Relaxed structures: Ta4Ir

Films of Ta4Ir were cut with (100), (110) or (101) faces. Each has the bulk's composition, and bare surfaces. Indices refer to the conventional cell of the ordered crystal (I4/m). On the cubic axes of the simpler crystal in which Ta and Ir aren't told apart, (100) is of the type {210}, (110) is of the type {310} and (101) is of the type {521}. The in-plane lattice was held at the bulk's, and all atoms relaxed.

The (110) surface of Ta4Ir (I4/m), 10.1 Å film, relaxed in r2SCAN (VASP):
10
Lattice="3.3256 0 0 -1.6628 5.0792 0 0 0 22.054" pbc="T T F"
Ta 0 0.895 6.681
Ta 1.663 3.046 7.432
Ir 0 5.059 8.486
Ta 0 2.043 9.477
Ta 1.663 4.07 10.53
Ta 1.663 1.009 11.524
Ta 0 3.037 12.577
Ir 0 0.02 13.568
Ta 1.663 2.034 14.622
Ta 0 4.184 15.373

The (110) surface of Ta4Ir (I4/m), 10.1 Å film, relaxed in PBEsol (VASP):
10
Lattice="3.3086 0 0 -1.6543 5.0421 0 0 0 22.054" pbc="T T F"
Ta 0 0.896 6.707
Ta 1.654 3.031 7.45
Ir 0 5.027 8.522
Ta 0 2.035 9.484
Ta 1.654 4.043 10.533
Ta 1.654 1 11.521
Ta 0 3.007 12.57
Ir 0 0.015 13.532
Ta 1.654 2.012 14.604
Ta 0 4.146 15.347

The (101) surface of Ta4Ir (I4/m), 9.0 Å film, relaxed in r2SCAN (VASP):
15
Lattice="5.3445 0.0011 0 -0.5184 5.3193 0 0 0 21.4101" pbc="T T F"
Ta 1.365 1.477 6.697
Ta 3.974 0.26 7.183
Ir 0.521 4.487 7.774
Ta 2.973 3.053 8.262
Ta 0.083 1.89 8.941
Ta 2.52 0.603 9.48
Ta 4.457 4.671 10.054
Ir 1.559 3.435 10.705
Ta 4.005 2.2 11.357
Ta 1.117 0.947 11.93
Ta 3.035 4.98 12.469
Ta 0.145 3.816 13.148
Ir 2.597 2.383 13.636
Ta 5.007 1.291 14.227
Ta 2.272 0.073 14.713

The (101) surface of Ta4Ir (I4/m), 9.0 Å film, relaxed in PBEsol (VASP):
15
Lattice="5.3066 0 0 -0.5157 5.2815 0 0 0 21.4101" pbc="T T F"
Ta 1.372 1.455 6.716
Ta 3.943 0.272 7.196
Ir 0.53 4.436 7.798
Ta 2.96 3.046 8.275
Ta 0.084 1.873 8.947
Ta 2.5 0.609 9.488
Ta 4.418 4.639 10.06
Ir 1.547 3.41 10.705
Ta 3.983 2.181 11.35
Ta 1.11 0.93 11.922
Ta 3.011 4.948 12.463
Ta 0.135 3.774 13.136
Ir 2.565 2.384 13.612
Ta 4.974 1.266 14.214
Ta 2.238 0.084 14.694
